Tetragonal Al5Sb4Bi from first principles

This crystal was derived from In5Sb4Bi (I-4m2; itself made from InSb by substitution) by replacing In by Al.

Structure relaxed by PBE in a DFT program. Relaxed separately: the machine-learned potential PET-OMAD-S.

Computing times, on virtual CPUs of a shared Intel Xeon (Granite Rapids) server
Method | k-points | One run
PBE | 6×6×6 | 2.2 min on 1 CPU
PET-OMAD-S | n/a | under 1 s on 1 CPU
One run is the wall time to compute the 10-atom cell from scratch, at fixed geometry with those k-points, plus any analysis of its bands, orbitals and charges, which differs between methods.

Spin-orbit coupling is left out of the properties listed below, though the crystal holds Bi.

Band gap (eV): PBE gives 0.86
Formation energy (eV/atom): PBE gives −0.123, PET-OMAD-S gives −0.070
Volume per atom (Å³): PBE gives 30.74, PET-OMAD-S gives 29.68
Bulk modulus (GPa): PET-OMAD-S gives 50
Harmonic-mean electron mass (m_e): PBE gives 0.056
Harmonic-mean hole mass (m_e): PBE gives 0.13
Highest TO phonon at Γ (cm⁻¹): PBE gives 323, PET-OMAD-S gives 337

In PBE the gap is direct; the valence edge is mainly Sb p and Bi p; the conduction edge is mainly Al s and Sb s.

At 0 K, PBE finds no imaginary vibration at the zone centre.

The crystal is tetragonal (I-4m2). Its primitive cell in fractional coordinates:
a, b, c = 4.434, 4.434, 15.948 Å; α, β, γ = 97.99°, 82.01°, 90°
Al 0.8023 0.1977 0.3953
Al 0.1977 0.8023 0.6047
Al 0.5988 0.4012 0.8025
Al 0 0 0
Al 0.4012 0.5988 0.1975
Sb 0.1482 0.3518 0.7036
Sb 0.5494 0.9506 0.9012
Sb 0.9506 0.5494 0.0988
Sb 0.3518 0.1482 0.2964
Bi 0.75 0.75 0.5